Computed properties of CaCuFeP2 (I-4m2)

This crystal was derived from CaRuFeP2 (I-4m2) by replacing Ru by Cu.

We optimised the atoms and lattice with plane-wave PBEsol in VASP, keeping the symmetry. We then ran the hybrid HSE06 (VASP) and r2SCAN+SOC (VASP) on the result.

Computing times, on virtual CPUs of a shared Intel Xeon server
Method | k-points | One run
PBEsol (VASP) | 10×10×10 | not given
r2SCAN+SOC (VASP) | 10×10×10 | not given
HSE06 (VASP) | 8×8×8 | not given
PBEsol+DMFT (w2dynamics) | 14×14×14 | 8.6 min on 8 CPUs
One run is the wall time to compute the 5-atom cell from scratch, at fixed geometry with those k-points, plus any analysis of its bands, orbitals and charges, which differs between methods. HSE06 (VASP) takes its exact exchange from every second k-point along each axis. DMFT's k-points and times are for primitive cells, which can have fewer atoms, and one run covers its bands and all the iterations of its loop.

The formation energy's elemental references include orthorhombic P. HSE06 tends to make a metal's bands too wide and its moments too large, so a GGA is often nearer to measurement. The density of states is a broadened average over interpolated bands, and can be 20% or more from the value at the Fermi level itself. Bulk CaCuFeP2 was computed with parallel spins. At its relaxed geometry under PBEsol, the lower of two antiparallel starts ends about 45 meV per magnetic atom lower, so the moment, gap and stability given are not the ground state's.

{"space_group": "I-4m2 (No. 119)", "abc_angstrom": [3.856, 3.856, 9.698], "angles": [90, 90, 90], "sites": [["P", "4e", 0, 0, 0.3771], ["Ca", "2a", 0, 0, 0], ["Fe", "2c", 0, 0.5, 0.25], ["Cu", "2d", 0.5, 0, 0.25]]}

Property | Method and value
Formation energy (eV/atom) | PBEsol gives −0.684
Spin moment per atom (μB) | PBEsol gives 0.32, HSE06 gives 0.53, r2SCAN+SOC gives 0.43
Volume per atom (Å³) | PBEsol gives 14.42
Bulk modulus (GPa) | PBEsol gives 106
Density of states at E_F (states/eV per atom) | PBEsol gives 0.57, HSE06 gives 0.12, r2SCAN+SOC gives 0.30
Shear modulus (GPa) | PBEsol gives 76

It has no band gap in PBEsol, and the states at the Fermi level are mainly Fe d. It has none in HSE06 either. The machine-learned potential MACE-MPA-0 disagrees on the bulk modulus, giving 76 GPa. Dynamical mean-field theory (PBEsol+DMFT in w2dynamics; U = 6.6 eV and J = 0.82 eV on Fe d; a static U of 2 eV on P p) describes the paramagnet at 600 K. Such results depend on U and J, and some true Mott insulators stay metals. The paramagnet is a metal whose quasiparticles are damped, so its mass enhancement is rough. It has a mass enhancement of 2.9 and unscreened d moments of up to 1.3 μB.

At 0 K, PBEsol finds no imaginary vibration at the zone centre.